Cubic Ir3CuN from first principles

This crystal was modelled from Co3CuN (Pm-3m) by replacing Co by Ir.

Method
We optimised the atoms and lattice with plane-wave r2SCAN in our DFT code, keeping the symmetry. For comparison we relaxed it with the hybrid HSE06 (our DFT code) and PBEsol (VASP).

Computing times, on virtual CPUs of a shared AMD EPYC server
Method | k-points | One run
r2SCAN (our DFT code) | 9×9×9 | 18 s on 1 CPU
r2SCAN (VASP) | 9×9×9 | not given
PBEsol (VASP) | 9×9×9 | not given
TASK (VASP) | 9×9×9 | not given
rSCAN (VASP) | 9×9×9 | not given
HSE06 (our DFT code) | 7×7×7 | 41 s on 2 CPUs
HSE06 (VASP) | 8×8×8 | not given
One run is the wall time to compute the 5-atom cell from scratch, at fixed geometry with those k-points, plus any analysis of its bands, orbitals and charges, which differs between methods. HSE06 (VASP) takes its exact exchange from every second k-point along each axis.

A machine-learned potential finds that this structure, once disturbed, distorts and gains at least 94 meV per atom. HSE06 tends to make a metal's bands too wide and its moments too large, so a GGA is often nearer to measurement. The density of states is a broadened average over interpolated bands, and can be 20% or more from the value at the Fermi level itself.

Structure
The crystal is cubic (Pm-3m). Its primitive cell in fractional coordinates:
a, b, c = 4.017, 4.017, 4.017 Å; α, β, γ = 90°, 90°, 90°
N 0.5 0.5 0.5
Ir 0 0.5 0.5
Ir 0.5 0 0.5
Ir 0.5 0.5 0
Cu 0 0 0

Stability
At 0 K, LDA in our DFT code finds it unstable, with imaginary vibration at the zone centre (down to 102i cm⁻¹). In r2SCAN it is unstable against its elements.

Properties
Formation energy (eV/atom): r2SCAN gives 0.641, HSE06 gives 0.608, PBEsol gives 0.608
Volume per atom (Å³): r2SCAN gives 12.96, HSE06 gives 12.79, PBEsol gives 12.86
Bulk modulus (GPa): r2SCAN gives 280, HSE06 gives 292, PBEsol gives 293
Density of states at E_F (states/eV per atom): r2SCAN gives 0.62, HSE06 gives 0.46, PBEsol gives 0.68
Shear modulus (GPa): r2SCAN gives 83, HSE06 gives 98, PBEsol gives 90
Debye temperature from elasticity (K): r2SCAN gives 318, HSE06 gives 343, PBEsol gives 330

It has no band gap in r2SCAN, and the states at the Fermi level are mainly Ir d. It has none in HSE06 either.